Computed properties of La2PtAuZn4 (Amm2)

The starting structure is a calculated one from the Open Quantum Materials Database.

We optimised the atoms and lattice with plane-wave r2SCAN in our DFT code, keeping the symmetry. For comparison we relaxed it with the hybrid HSE06 (our DFT code).

Computing times, on virtual CPUs of a shared AMD EPYC server
Method | k-points | One run
r2SCAN (our DFT code) | 6×9×9 | 2.2 min on 1 CPU
MS0 (VASP) | 6×9×9 | not given
r2SCAN+SOC (our DFT code) | 6×9×9 | 1.8 min on 6 CPUs
HSE06 (our DFT code) | 5×7×7 | 69 s on 6 CPUs
HSE12 (our DFT code) | 5×7×7 | 81 s on 6 CPUs
One run is the wall time to compute the 8-atom cell from scratch, at fixed geometry with those k-points, plus any analysis of its bands, orbitals and charges, which differs between methods.

The resistivity is only the part that phonons cause in a perfect, ordered crystal, by the Boltzmann equation with harmonic phonons and no thermal expansion. In tests, half of 74 compounds measured 1.1 to 2 times r2SCAN's value, or 1.2 to 2.1 times PBEsol's, in part from their defects. A quarter measured more, carbides often several times as much, and a few about a third less than was computed. Spin-orbit coupling is left out, and can matter with Au or Pt: in tests with Ta, W, Re, Ir and Pt, leaving it out put the resistivity 4 to 36% low. The mean over directions is the inverse of the mean conductivity, and is near a polycrystal's value. HSE06 tends to make a metal's bands too wide and its moments too large, so a GGA is often nearer to measurement.

The crystal is orthorhombic (Amm2). Its primitive cell in POSCAR format:
La2PtAuZn4
1.0
7.0653 0 0
0 2.2694 5.0302
0 -2.2694 5.0302
Zn La Pt Au
4 2 1 1
Direct
0.1842 0.7112 0.7112
0.8158 0.7112 0.7112
0.3088 0.4482 0.4482
0.6912 0.4482 0.4482
0 0.9982 0.9982
0.5 0.1655 0.1655
0 0.2852 0.2852
0.5 0.8719 0.8719

At 0 K, r2SCAN finds no imaginary vibration in a supercell of 144 atoms.

Method | Formation energy (eV/atom) | Volume per atom (Å³) | Resistivity from phonons at 300 K (mean over directions), in μΩ cm
r2SCAN | −0.663 | 20.16 | 48.0
HSE06 | −0.673 | 20.63 | n/a

It has no band gap in r2SCAN. It has none in HSE06 or HSE12 either. BLYP in the program VASP disagrees on the volume per atom, giving 22.17 Å³. PBEsol in the program GPAW has no result, as it didn't converge within the allowed steps.